Relaxed structures from a DFT study of P on Ge's site in GeSe2 (I-42d)

They can include metastable forms and reference structures, such as a clean host or a free molecule. Learned potentials proposed many of the starting structures, and made any amorphous part.

A periodic cell (Ge15PSe32, charge +1), relaxed in r2SCAN+rVV10 with forces of up to 0.10 eV/Å left:
48
Lattice="-11.5864 0 0 0 -11.5864 0 -5.7932 -5.7932 9.6418" pbc="T T T"
Ge -5.796 -5.788 0.004
Se -10.251 -10.233 1.132
Se -1.342 -1.367 1.137
Se -4.349 -10.143 1.195
Se -7.235 -7.239 1.208
Se -1.469 -7.239 1.18
Se -4.349 -4.354 1.216
Se -10.118 -4.347 1.189
Se -7.232 -1.447 1.197
Ge -11.66 -8.694 2.409
Ge -5.797 -8.696 2.398
Ge -11.515 -2.894 2.416
Ge -5.782 -2.887 2.401
Se -10.125 -7.295 3.534
Se -13.055 -4.293 3.54
Se -4.315 -13.007 3.56
Se -7.257 -10.152 3.572
Se -4.359 -7.253 3.617
Se -7.224 -4.325 3.62
Se -10.129 -13.025 3.662
Se -13.042 -10.142 3.664
Ge -8.661 -14.48 4.84
Ge -2.894 -14.444 4.792
Ge -8.692 -8.718 4.792
Ge -2.927 -8.685 4.842
Se -13.045 -13.028 6.03
Se -10.119 -10.154 6.018
Se -7.244 -7.243 5.972
Se -4.345 -4.335 5.965
Se -7.226 -13.071 6.085
Se -4.356 -10.121 6.067
Se -13.082 -7.259 6.1
Se -10.094 -4.322 6.086
Ge -14.484 -11.579 7.243
Ge -8.682 -11.592 7.244
Ge -8.694 -5.857 7.221
Ge -14.488 -5.724 7.221
Se -15.93 -13.024 8.447
Se -10.145 -13.021 8.435
Se -13.026 -10.14 8.432
Se -7.234 -10.139 8.437
Se -7.154 -16.038 8.496
Se -13.038 -15.913 8.453
Se -10.139 -7.257 8.451
Se -16.018 -7.142 8.495
Ge -5.793 -11.581 9.64
Ge -11.589 -5.792 9.639
P -5.797 -5.801 9.629

A periodic cell (Ge15PSe32, charge -1), relaxed in r2SCAN+rVV10 with forces of up to 0.12 eV/Å left:
48
Lattice="-11.5864 0 0 0 -11.5864 0 -5.7932 -5.7932 9.6418" pbc="T T T"
P -11.589 -11.608 0.438
Se -9.899 -9.686 0.97
Se -1.676 -1.851 0.961
Se -7.282 -7.281 1.112
Se -4.297 -4.277 1.127
Se -4.383 -10.156 1.222
Se -1.406 -7.198 1.232
Se -10.206 -4.394 1.238
Se -7.224 -1.44 1.222
Ge -11.416 -8.602 2.346
Ge -5.831 -8.667 2.38
Ge -11.764 -2.976 2.362
Ge -5.763 -2.906 2.388
Se -10.231 -13.097 3.514
Se -12.929 -10.101 3.481
Se -4.314 -7.227 3.508
Se -7.258 -4.373 3.513
Se -4.355 -13.086 3.672
Se -7.234 -10.069 3.673
Se -10.183 -7.166 3.793
Se -13.023 -4.42 3.779
Ge -2.835 -8.679 4.693
Ge -8.72 -2.918 4.712
Ge -8.682 -8.629 4.885
Ge -14.509 -2.953 4.883
Se -7.272 -13.053 5.894
Se -4.297 -10.077 5.919
Se -13.061 -13.033 6.015
Se -10.13 -10.135 6.018
Se -7.183 -7.261 6.124
Se -13.122 -7.233 6.054
Se -10.02 -4.34 6.109
Se -4.409 -4.335 6.118
Ge -8.711 -11.655 7.161
Ge -14.47 -11.515 7.175
Ge -14.607 -5.834 7.328
Ge -8.561 -5.767 7.35
Se -15.916 -12.971 8.339
Se -7.253 -10.214 8.33
Se -13.028 -15.978 8.376
Se -10.156 -13.051 8.414
Se -13.016 -10.114 8.415
Se -10.144 -7.207 8.389
Se -7.089 -16.053 8.71
Se -16.043 -7.141 8.709
Ge -11.577 -11.574 9.639
Ge -5.8 -11.593 9.597
Ge -11.595 -5.799 9.632

A periodic cell (Ge15PSe32, net moment 1 μB), relaxed in r2SCAN+rVV10:
48
Lattice="-11.5864 0 0 0 -11.5864 0 -5.7932 -5.7932 9.6418" pbc="T T T"
Ge -5.798 -11.587 0.017
P -11.574 -11.606 0.218
Se -10.066 -9.896 1.026
Se -1.542 -1.665 1.041
Se -4.349 -10.147 1.213
Se -7.228 -7.243 1.166
Se -1.441 -7.201 1.216
Se -10.167 -4.383 1.216
Se -4.346 -4.331 1.177
Se -7.242 -1.447 1.214
Ge -5.788 -8.671 2.392
Ge -11.541 -8.635 2.383
Ge -11.65 -2.948 2.386
Ge -5.796 -2.909 2.398
Se -10.198 -13.067 3.58
Se -4.352 -13.071 3.624
Se -12.975 -10.12 3.571
Se -7.231 -10.09 3.621
Se -4.313 -7.235 3.572
Se -7.263 -4.355 3.576
Se -10.147 -7.202 3.666
Se -13.044 -4.381 3.669
Ge -14.452 -8.683 4.773
Ge -8.683 -8.657 4.83
Ge -8.705 -2.905 4.779
Ge -2.911 -2.92 4.836
Se -13.058 -13.03 6.008
Se -7.259 -13.049 5.973
Se -10.115 -10.14 6.002
Se -4.32 -10.097 5.991
Se -7.215 -7.252 6.061
Se -13.083 -7.244 6.076
Se -10.07 -4.329 6.108
Se -4.375 -4.343 6.054
Ge -14.482 -11.559 7.204
Ge -8.692 -11.61 7.199
Ge -14.534 -5.785 7.275
Ge -8.633 -5.808 7.29
Se -13.031 -15.948 8.432
Se -15.927 -13.01 8.391
Se -10.144 -13.038 8.412
Se -7.238 -10.166 8.38
Se -13.03 -10.128 8.415
Se -10.148 -7.227 8.431
Se -7.122 -16.058 8.605
Se -16.017 -7.142 8.589
Ge -11.579 -11.576 9.611
Ge -5.798 -11.591 9.61

A periodic cell (Ge15PSe32, net moment 1 μB), relaxed in r2SCAN+rVV10 with forces of up to 0.12 eV/Å left:
48
Lattice="-11.5864 0 0 0 -11.5864 0 -5.7932 -5.7932 9.6418" pbc="T T T"
Ge -5.784 -5.814 0.012
Se -10.218 -10.13 1.126
Se -4.363 -10.175 1.178
Se -7.233 -7.282 1.19
Se -1.458 -7.221 1.199
Se -10.132 -4.357 1.188
Se -4.334 -4.381 1.224
Se -7.234 -1.487 1.195
Se -1.405 -1.418 1.157
Ge -11.592 -8.67 2.389
Ge -5.794 -8.728 2.397
Ge -11.563 -2.897 2.383
Ge -5.784 -2.921 2.404
Se -10.115 -13.066 3.616
Se -4.322 -13.065 3.594
Se -13.028 -10.15 3.557
Se -7.262 -10.158 3.587
Se -4.339 -7.299 3.607
Se -10.138 -7.244 3.623
Se -7.228 -4.355 3.622
Se -13.012 -4.324 3.59
Ge -14.447 -8.724 4.8
Ge -8.7 -8.711 4.8
Ge -14.465 -2.905 4.822
Ge -8.671 -2.92 4.835
Se -12.985 -7.239 5.935
Se -13.017 -13.062 6.038
Se -10.13 -10.181 5.995
Se -4.308 -10.172 6.002
Se -7.241 -7.291 6.02
Se -4.314 -4.38 5.994
Se -7.225 -13.088 6.061
Se -10.089 -4.365 6.078
Ge -14.461 -11.605 7.227
Ge -8.682 -11.608 7.215
Ge -14.469 -5.874 7.171
Ge -8.667 -5.858 7.254
Se -15.939 -7.382 8.216
Se -13.075 -16.005 8.436
Se -15.924 -13.033 8.427
Se -10.134 -13.034 8.427
Se -7.233 -10.165 8.414
Se -10.144 -7.287 8.43
Se -13.026 -10.168 8.45
Se -7.188 -16.069 8.555
Ge -5.789 -11.596 9.634
P -17.313 -5.889 9.614
Ge -11.595 -5.834 9.623

A periodic cell (Ge15PSe32, charge -1), relaxed in r2SCAN+rVV10 with forces of up to 0.11 eV/Å left:
48
Lattice="-11.5864 0 0 0 -11.5864 0 -5.7932 -5.7932 9.6418" pbc="T T T"
P -11.577 -11.708 0.421
Se -9.798 -9.643 1.017
Se -1.595 -1.829 0.961
Se -7.29 -7.305 1.079
Se -4.298 -4.304 1.138
Se -4.385 -10.167 1.212
Se -1.356 -7.209 1.239
Se -10.159 -4.407 1.235
Se -7.225 -1.461 1.226
Ge -5.831 -8.67 2.368
Ge -11.35 -8.605 2.355
Ge -11.69 -2.992 2.385
Ge -5.758 -2.922 2.389
Se -10.186 -13.099 3.539
Se -12.891 -10.109 3.464
Se -4.291 -7.242 3.48
Se -7.232 -4.395 3.534
Se -4.324 -13.098 3.642
Se -7.196 -10.072 3.699
Se -13.011 -4.429 3.746
Se -10.183 -7.157 3.852
Ge -2.808 -8.698 4.664
Ge -8.685 -2.938 4.736
Ge -8.658 -8.628 4.889
Ge -14.488 -2.961 4.871
Se -7.242 -13.067 5.91
Se -4.271 -10.088 5.899
Se -13.032 -13.043 5.992
Se -10.086 -10.149 6.029
Se -13.101 -7.232 6.016
Se -7.167 -7.273 6.148
Se -9.997 -4.341 6.139
Se -4.391 -4.35 6.094
Ge -8.672 -11.66 7.182
Ge -14.443 -11.524 7.155
Ge -14.598 -5.866 7.301
Ge -8.553 -5.787 7.368
Se -7.188 -10.227 8.33
Se -13.039 -16.008 8.374
Se -10.114 -13.064 8.426
Se -15.845 -12.992 8.358
Se -12.977 -10.125 8.385
Se -10.138 -7.228 8.406
Se -16.038 -7.208 8.633
Se -7.075 -16.112 8.76
Ge -17.338 -11.62 9.599
Ge -11.564 -11.595 9.629
Ge -11.599 -5.817 9.635

A periodic cell (Ge31PSe64, charge +1), relaxed in r2SCAN+rVV10:
96
Lattice="0 -11.5864 -9.6418 -11.5864 0 -9.6418 11.5864 0 -9.6418" pbc="T T T"
Se -1.454 -10.152 -25.286
Ge 2.887 -8.713 -24.12
Se -4.335 -10.149 -22.903
Se 1.448 -10.14 -22.896
Se -1.461 -7.244 -22.904
Ge -2.899 -5.798 -21.692
Ge 2.886 -5.8 -21.701
Se -1.452 -10.147 -20.486
Se 4.354 -10.142 -20.503
Se -4.347 -7.236 -20.49
Se 1.453 -7.244 -20.488
Se -1.444 -4.358 -20.492
Se -7.252 -10.125 -20.448
Ge -5.792 -5.794 -19.283
Ge 0.001 -5.805 -19.294
Se -10.237 -10.222 -18.153
Se -1.351 -1.366 -18.15
Se -4.348 -10.133 -18.086
Se 1.436 -10.136 -18.083
Se 7.224 -10.142 -18.081
Se -7.224 -7.234 -18.059
Se -1.441 -7.228 -18.066
Se 4.354 -7.24 -18.081
Se -4.364 -4.35 -18.063
Se 1.461 -4.336 -18.124
Ge -5.79 -8.701 -16.867
Ge -0.003 -8.692 -16.877
Ge 5.788 -8.689 -16.875
Ge 11.516 -8.696 -16.88
Ge 0.07 -2.894 -16.88
Se -10.126 -7.298 -15.753
Se -1.463 -4.291 -15.755
Se -7.256 -10.149 -15.69
Se -1.448 -10.14 -15.675
Se 4.339 -10.13 -15.673
Se 7.24 -7.253 -15.672
Se 1.434 -7.249 -15.663
Se 4.343 -4.335 -15.675
Se -4.335 -1.44 -15.683
Se -4.363 -7.268 -15.626
Se -7.227 -4.32 -15.629
Se 1.451 -1.438 -15.641
Ge -2.876 -8.699 -14.457
Ge 2.899 -8.679 -14.476
Ge 8.678 -8.689 -14.457
Ge -2.886 -2.876 -14.477
Ge 2.909 -2.899 -14.456
Se 1.438 -10.134 -13.289
Se -7.272 -7.228 -13.307
Se 4.33 -7.242 -13.257
Se -4.316 -4.358 -13.304
Se 1.46 -4.34 -13.259
Se 7.256 -4.343 -13.255
Se -1.449 -1.445 -13.257
Se 4.334 -1.435 -13.263
Se -4.29 -10.122 -13.178
Se -1.444 -7.252 -13.246
Se -10.143 -4.333 -13.243
Se -7.298 -1.463 -13.181
Ge 2.894 -11.517 -12.051
Ge -2.888 -5.789 -12.058
Ge 8.691 -0.072 -12.052
Ge 2.898 -5.79 -12.049
Ge -2.895 -0.002 -12.048
Ge 2.893 0.001 -12.047
Se -4.354 -7.226 -10.871
Se 1.442 -7.231 -10.852
Se -7.236 -4.364 -10.869
Se -4.359 -1.446 -10.866
Se -1.366 -10.242 -10.779
Se 4.345 -4.353 -10.844
Se -1.456 -4.345 -10.843
Se 7.248 -1.463 -10.81
Se 1.448 -1.442 -10.848
Se -10.225 -1.347 -10.782
Ge 0.001 -5.784 -9.652
Ge -5.793 -5.794 -9.647
Ge -5.782 -0.002 -9.64
Ge 0 -0.001 -9.645
Ge 5.782 0 -9.64
Se -1.46 -7.25 -8.478
Se 1.44 -4.357 -8.427
Se -4.356 -4.345 -8.442
Se 4.346 -1.453 -8.441
Se -7.227 -1.443 -8.437
Se -1.438 -1.449 -8.439
Ge -5.79 -2.899 -7.233
Ge 0.002 -2.896 -7.235
Ge 5.789 -2.887 -7.225
Se -1.438 -4.339 -6.026
Se -4.343 -1.458 -6.027
Se 1.444 -1.448 -6.029
Ge -2.899 -2.909 -4.835
Ge 2.876 -2.89 -4.815
Se -1.439 -1.45 -3.65
P -0.001 -0.002 -0.001

A periodic cell (Ge31PSe64, charge -1), relaxed in r2SCAN+rVV10:
96
Lattice="0 -11.5864 -9.6418 -11.5864 0 -9.6418 11.5864 0 -9.6418" pbc="T T T"
Se -1.296 -10.172 -25.518
Ge -2.771 -8.804 -24.25
Se -4.25 -10.179 -22.999
Se -1.429 -7.311 -22.993
Se 1.458 -10.11 -22.9
Ge -2.917 -5.921 -21.773
Ge 2.871 -11.58 -21.707
Ge 2.889 -5.791 -21.607
Ge -8.778 -11.566 -21.538
Se -1.444 -10.155 -20.485
Se 4.323 -10.188 -20.45
Se -7.178 -10.119 -20.531
Se -4.403 -7.284 -20.528
Se 1.438 -7.275 -20.467
Se -1.515 -4.481 -20.531
Ge -5.764 -11.535 -19.264
Ge -0.053 -5.87 -19.275
Ge -5.791 -5.8 -19.278
Ge 5.797 -5.799 -19.2
P -0.005 -0.019 -18.822
Se -9.887 -9.703 -18.357
Se -1.678 -1.889 -18.364
Se -7.258 -7.258 -18.09
Se -1.494 -7.322 -18.074
Se -4.324 -4.341 -18.092
Se 1.424 -10.153 -18.044
Se 7.206 -10.211 -18.05
Se -4.336 -10.102 -18.035
Se 4.351 -7.256 -18.012
Se 1.345 -4.461 -18.01
Ge -11.372 -8.624 -16.954
Ge -0.198 -2.978 -16.951
Ge 5.773 -8.751 -16.849
Ge -5.797 -8.659 -16.842
Ge -0.038 -8.723 -16.841
Ge -5.785 -2.943 -16.842
Se 1.302 -1.424 -15.876
Se 7.3 -7.343 -15.715
Se 4.29 -4.252 -15.718
Se 4.318 -10.162 -15.61
Se -7.196 -10.089 -15.582
Se -1.47 -10.15 -15.605
Se 1.42 -7.286 -15.65
Se -4.331 -7.248 -15.612
Se -7.254 -4.351 -15.614
Se -4.386 -1.508 -15.586
Se -10.129 -7.176 -15.53
Se -1.462 -4.42 -15.543
Ge 2.779 -2.793 -14.606
Ge -2.902 -8.703 -14.385
Ge 2.865 -8.709 -14.417
Ge -8.661 -8.639 -14.412
Ge -2.92 -2.954 -14.414
Ge -8.68 -2.896 -14.384
Ge 8.726 -2.89 -14.422
Se 4.256 -1.415 -13.36
Se 4.319 -7.196 -13.315
Se 7.271 -4.398 -13.313
Se 1.434 -4.28 -13.346
Se -1.453 -1.485 -13.261
Se 1.418 -10.105 -13.155
Se -1.456 -7.284 -13.154
Se -7.233 -7.224 -13.152
Se -4.346 -4.37 -13.151
Se -10.127 -4.313 -13.153
Se -4.264 -10.167 -13.119
Se -7.322 -1.428 -13.119
Ge 2.919 -5.678 -12.129
Ge -2.866 -0.018 -12.066
Ge -2.883 -5.805 -11.964
Ge 8.775 -0.035 -11.899
Se 1.519 -7.119 -10.888
Se 4.405 -4.315 -10.882
Se 7.175 -1.481 -10.893
Se -1.434 -4.323 -10.82
Se -4.32 -1.409 -10.811
Se 1.444 -1.441 -10.848
Se -4.316 -7.236 -10.73
Se -7.267 -4.361 -10.726
Se -1.337 -10.307 -10.567
Se -10.254 -1.305 -10.579
Ge 0.059 -5.729 -9.631
Ge 5.768 -0.062 -9.621
Ge 0.002 -0.006 -9.632
Se -1.335 -7.136 -8.361
Se -4.345 -4.336 -8.375
Se 1.5 -4.273 -8.435
Se 4.342 -1.494 -8.389
Se -7.204 -1.382 -8.408
Se -1.42 -1.442 -8.398
Ge 0.042 -2.877 -7.199
Ge -5.771 -2.845 -7.211
Se -1.419 -4.314 -6.013
Se 1.47 -1.45 -5.958
Se -4.317 -1.436 -5.969
Se -1.417 -1.49 -3.518

A periodic cell (Ge31PSe64, net moment 1 μB), relaxed in r2SCAN+rVV10:
96
Lattice="0 -11.5864 -9.6418 -11.5864 0 -9.6418 11.5864 0 -9.6418" pbc="T T T"
Se -1.373 -10.143 -25.391
Ge -2.847 -8.738 -24.158
Se -4.302 -10.155 -22.939
Se 1.461 -10.119 -22.895
Se -1.442 -7.274 -22.934
Ge 2.888 -11.581 -21.699
Ge -2.901 -5.849 -21.721
Ge 2.887 -5.788 -21.657
Ge -8.73 -11.55 -21.618
Se 4.339 -10.159 -20.477
Se -7.218 -10.123 -20.484
Se -1.451 -10.148 -20.487
Se -4.367 -7.254 -20.499
Se 1.451 -7.259 -20.48
Se -1.463 -4.417 -20.503
Ge -5.776 -11.566 -19.269
Ge -5.791 -5.794 -19.278
Ge -0.014 -5.84 -19.277
Ge 5.796 -5.792 -19.25
P 0 -0.005 -19.063
Se -10.046 -9.903 -18.262
Se -1.539 -1.685 -18.26
Se 7.221 -10.162 -18.07
Se -4.338 -10.119 -18.065
Se 1.437 -10.145 -18.072
Se -1.46 -7.281 -18.073
Se -7.231 -7.237 -18.059
Se -4.35 -4.351 -18.06
Se 1.41 -4.399 -18.057
Se 4.354 -7.244 -18.049
Ge -5.782 -8.681 -16.851
Ge -0.012 -8.712 -16.862
Ge 5.785 -8.712 -16.861
Ge -5.799 -2.909 -16.853
Ge -0.068 -2.944 -16.903
Se 1.382 -1.444 -15.753
Se 1.433 -7.271 -15.657
Se 7.267 -7.29 -15.683
Se 4.321 -4.297 -15.684
Se -7.21 -10.115 -15.623
Se -1.452 -10.147 -15.64
Se 4.335 -10.143 -15.642
Se -4.333 -7.262 -15.619
Se -10.123 -7.217 -15.615
Se -1.468 -4.369 -15.626
Se -7.258 -4.325 -15.628
Se -4.373 -1.471 -15.626
Ge 2.853 -2.849 -14.515
Ge -8.671 -8.671 -14.441
Ge -2.88 -8.703 -14.418
Ge 2.884 -8.699 -14.445
Ge -8.703 -2.885 -14.415
Ge -2.911 -2.914 -14.444
Se 4.325 -7.23 -13.271
Se 7.268 -4.352 -13.26
Se 1.447 -4.31 -13.288
Se -1.46 -1.462 -13.258
Se 4.308 -1.429 -13.299
Se -4.281 -10.145 -13.161
Se 1.432 -10.126 -13.22
Se -1.443 -7.269 -13.199
Se -7.247 -7.216 -13.226
Se -4.335 -4.368 -13.226
Se -10.143 -4.315 -13.192
Se -7.299 -1.439 -13.164
Ge 2.904 -5.743 -12.083
Ge -2.886 -0.007 -12.055
Ge -2.887 -5.802 -12.016
Ge 8.733 -0.042 -11.978
Se 1.459 -7.174 -10.874
Se 4.363 -4.338 -10.851
Se 1.447 -1.436 -10.854
Se -4.339 -7.231 -10.805
Se -7.248 -4.358 -10.804
Se -1.452 -4.332 -10.837
Se 7.218 -1.466 -10.846
Se -4.344 -1.426 -10.84
Se -1.36 -10.266 -10.68
Se -10.23 -1.328 -10.685
Ge 0.018 -5.751 -9.639
Ge 0.001 -0.001 -9.644
Ge 5.781 -0.019 -9.63
Se -1.406 -7.189 -8.416
Se -4.349 -4.335 -8.415
Se 1.462 -4.303 -8.44
Se 4.344 -1.464 -8.422
Se -7.215 -1.421 -8.421
Se -1.431 -1.442 -8.427
Ge 0.073 -8.643 -7.263
Ge -5.78 -2.876 -7.217
Ge 0.016 -2.879 -7.219
Se -1.431 -4.322 -6.018
Se -4.333 -1.448 -5.991
Se 1.449 -1.442 -5.99
Ge -2.874 -2.893 -4.801
Se -1.426 -1.46 -3.579

A periodic cell (Ge15PSe32, net moment 1 μB), relaxed in r2SCAN+rVV10 with forces of up to 0.13 eV/Å left:
48
Lattice="-11.5864 0 0 0 -11.5864 0 -5.7932 -5.7932 9.6418" pbc="T T T"
Ge -5.795 -5.785 0.005
Ge -0.003 -5.787 0.002
Se -1.381 -1.376 1.138
Se -10.238 -10.122 1.165
Se -4.365 -10.143 1.198
Se -7.236 -7.251 1.192
Se -1.454 -7.213 1.218
Se -4.347 -4.351 1.218
Se -10.14 -4.342 1.201
Se -7.234 -1.451 1.209
Ge -11.6 -8.651 2.434
Ge -5.802 -8.697 2.406
Ge -11.565 -2.869 2.385
Ge -5.788 -2.895 2.409
Se -10.125 -13.034 3.62
Se -4.326 -13.039 3.598
Se -13.043 -10.128 3.6
Se -7.28 -10.118 3.595
Se -4.357 -7.268 3.625
Se -10.147 -7.204 3.646
Se -13.028 -4.294 3.588
Se -7.241 -4.329 3.618
Ge -14.486 -14.475 4.831
Ge -8.681 -14.477 4.835
Ge -14.475 -8.697 4.825
Ge -8.694 -8.66 4.821
Se -13.038 -13.045 6.047
Se -7.235 -13.047 6.049
Se -4.334 -10.157 6.011
Se -10.12 -10.131 6.021
Se -13.012 -7.219 5.969
Se -7.24 -7.236 6.042
Se -4.327 -4.367 6.018
Se -10.112 -4.329 6.066
Ge -14.484 -11.591 7.236
Ge -8.683 -11.58 7.227
Ge -14.482 -5.846 7.216
Ge -8.679 -5.8 7.261
Se -15.901 -7.364 8.331
Se -13.073 -15.963 8.443
Se -15.934 -13.027 8.445
Se -10.144 -13.01 8.424
Se -13.042 -10.146 8.442
Se -7.233 -10.14 8.431
Se -10.158 -7.238 8.425
Se -7.262 -15.978 8.572
P -17.336 -5.82 9.586
Ge -11.6 -5.795 9.636

A periodic cell (Ge15PSe32, net moment 1 μB), relaxed in r2SCAN+rVV10 with forces of up to 0.14 eV/Å left:
48
Lattice="-11.5864 0 0 0 -11.5864 0 -5.7932 -5.7932 9.6418" pbc="T T T"
Ge -5.74 -5.782 0.016
P -0.056 -0.15 0.025
Ge -11.566 -5.785 0.05
Se -10.248 -10.303 1.105
Se -7.166 -1.381 1.116
Se -1.434 -7.276 1.194
Se -4.31 -4.317 1.208
Se -4.248 -10.129 1.275
Se -7.158 -7.22 1.251
Se -10.148 -4.347 1.292
Se -1.434 -1.33 1.346
Ge -11.619 -8.753 2.402
Ge -5.715 -8.683 2.433
Ge -5.749 -2.825 2.365
Ge -11.553 -2.881 2.503
Se -10.103 -7.321 3.518
Se -4.29 -12.994 3.588
Se -7.201 -10.155 3.574
Se -7.161 -4.296 3.57
Se -10.078 -13.019 3.667
Se -12.994 -10.151 3.692
Se -4.295 -7.239 3.661
Se -13.014 -4.307 3.679
Ge -8.583 -14.467 4.818
Ge -8.662 -8.735 4.772
Ge -2.938 -14.475 4.865
Ge -14.415 -8.639 4.893
Se -7.217 -7.25 5.926
Se -13.066 -13.004 6.03
Se -10.069 -10.142 6.047
Se -10.008 -4.342 6.025
Se -7.174 -13.043 6.081
Se -4.294 -10.112 6.062
Se -13.022 -7.212 6.098
Se -4.319 -4.338 6.065
Ge -8.64 -5.867 7.208
Ge -14.464 -11.566 7.287
Ge -8.629 -11.581 7.268
Ge -14.443 -5.735 7.449
Se -12.765 -15.743 8.382
Se -10.093 -13.023 8.448
Se -7.156 -16.08 8.546
Se -15.872 -13.013 8.532
Se -12.994 -10.132 8.471
Se -7.193 -10.124 8.473
Se -16.316 -7.38 8.512
Se -10.08 -7.234 8.457
Ge -11.493 -17.269 9.609

A periodic cell (Ge15PSe32, charge +1), relaxed in HSE06:
48
Lattice="-11.5864 0 0 0 -11.5864 0 -5.7932 -5.7932 9.6418" pbc="T T T"
Se -10.252 -10.223 1.124
Se -1.34 -1.38 1.125
Se -4.366 -10.14 1.186
Se -7.214 -7.243 1.204
Se -1.448 -7.246 1.18
Se -4.37 -4.353 1.213
Se -10.136 -4.348 1.19
Se -7.219 -1.452 1.188
Ge -11.657 -8.7 2.408
Ge -5.795 -8.697 2.399
Ge -11.516 -2.889 2.412
Ge -5.785 -2.885 2.4
Se -10.123 -7.31 3.53
Se -13.048 -4.272 3.545
Se -4.321 -13.022 3.565
Se -7.248 -10.139 3.581
Se -4.351 -7.266 3.609
Se -7.225 -4.308 3.62
Se -10.12 -13.043 3.652
Se -13.045 -10.121 3.664
Ge -8.658 -14.479 4.843
Ge -2.896 -14.442 4.793
Ge -8.695 -8.724 4.79
Ge -2.935 -8.688 4.844
Se -13.063 -13.03 6.033
Se -10.106 -10.156 6.02
Se -7.263 -7.252 5.973
Se -4.33 -4.334 5.97
Se -7.242 -13.061 6.081
Se -4.345 -10.134 6.063
Se -13.106 -7.259 6.101
Se -10.074 -4.331 6.086
Ge -14.487 -11.582 7.248
Ge -8.681 -11.587 7.248
Ge -8.691 -5.86 7.223
Ge -14.488 -5.719 7.225
Se -10.14 -13.005 8.438
Se -13.026 -10.153 8.428
Se -7.235 -10.146 8.442
Se -7.16 -16.046 8.502
Se -13.037 -15.921 8.451
Se -15.925 -13.014 8.458
Se -10.137 -7.242 8.453
Se -16.012 -7.125 8.503
Ge -11.59 -11.581 9.641
Ge -5.795 -11.581 9.638
Ge -11.591 -5.791 9.635
P -5.8 -5.798 9.639

A periodic cell (Ge15PSe32, net moment 1 μB), relaxed in HSE06:
48
Lattice="-11.5864 0 0 0 -11.5864 0 -5.7932 -5.7932 9.6418" pbc="T T T"
Ge -5.799 -11.586 0.011
P -11.579 -11.602 0.21
Se -10.079 -9.905 1.03
Se -1.524 -1.669 1.044
Se -4.364 -10.146 1.208
Se -7.221 -7.247 1.173
Se -1.427 -7.209 1.206
Se -10.175 -4.38 1.214
Se -4.361 -4.336 1.185
Se -7.228 -1.448 1.207
Ge -5.788 -8.673 2.392
Ge -11.535 -8.634 2.376
Ge -11.651 -2.952 2.386
Ge -5.798 -2.905 2.397
Se -10.195 -13.09 3.579
Se -4.352 -13.078 3.619
Se -12.974 -10.088 3.579
Se -7.226 -10.079 3.625
Se -4.314 -7.249 3.57
Se -7.262 -4.333 3.58
Se -10.149 -7.217 3.668
Se -13.04 -4.367 3.678
Ge -8.685 -8.663 4.827
Ge -2.874 -8.681 4.782
Ge -8.705 -2.903 4.787
Ge -2.913 -2.916 4.833
Se -13.073 -13.032 6.011
Se -7.269 -13.049 5.979
Se -10.105 -10.144 5.999
Se -4.312 -10.113 5.985
Se -7.229 -7.259 6.056
Se -13.1 -7.246 6.083
Se -10.054 -4.34 6.104
Se -4.363 -4.338 6.05
Ge -14.486 -11.562 7.206
Ge -8.687 -11.604 7.196
Ge -14.536 -5.776 7.271
Ge -8.631 -5.816 7.287
Se -13.03 -15.956 8.428
Se -15.928 -12.995 8.397
Se -10.142 -13.009 8.415
Se -13.027 -10.151 8.414
Se -7.236 -10.173 8.38
Se -10.138 -7.217 8.443
Se -7.124 -16.069 8.589
Se -16.017 -7.118 8.582
Ge -11.584 -11.579 9.623
Ge -5.799 -11.586 9.613

A periodic cell (Ge15PSe32, charge -1), relaxed in HSE06:
48
Lattice="-11.5864 0 0 0 -11.5864 0 -5.7932 -5.7932 9.6418" pbc="T T T"
P -11.592 -11.607 0.451
Se -9.917 -9.678 0.958
Se -1.653 -1.864 0.955
Se -7.258 -7.271 1.121
Se -4.327 -4.303 1.133
Se -4.382 -10.146 1.21
Se -1.395 -7.198 1.224
Se -10.206 -4.396 1.234
Se -7.221 -1.451 1.21
Ge -11.409 -8.593 2.336
Ge -5.817 -8.667 2.377
Ge -11.762 -2.985 2.352
Ge -5.774 -2.909 2.381
Se -10.236 -13.125 3.517
Se -12.925 -10.06 3.49
Se -4.31 -7.242 3.513
Se -7.262 -4.348 3.526
Se -4.36 -13.105 3.658
Se -7.226 -10.047 3.669
Se -10.191 -7.169 3.797
Se -13.018 -4.407 3.781
Ge -2.838 -8.675 4.706
Ge -8.729 -2.921 4.726
Ge -8.686 -8.625 4.87
Ge -14.507 -2.95 4.872
Se -7.289 -13.054 5.899
Se -4.284 -10.098 5.908
Se -13.076 -13.03 6.008
Se -10.109 -10.142 6.004
Se -7.204 -7.268 6.12
Se -13.146 -7.233 6.076
Se -10.006 -4.357 6.116
Se -4.391 -4.331 6.11
Ge -8.694 -11.637 7.162
Ge -14.483 -11.53 7.173
Ge -14.607 -5.818 7.337
Ge -8.565 -5.784 7.357
Se -15.92 -12.966 8.349
Se -7.244 -10.209 8.332
Se -13.028 -15.981 8.39
Se -10.15 -13.017 8.411
Se -13.018 -10.144 8.407
Se -10.14 -7.201 8.418
Se -7.086 -16.084 8.701
Se -16.05 -7.106 8.702
Ge -11.583 -11.578 9.634
Ge -5.799 -11.589 9.599
Ge -11.596 -5.796 9.641
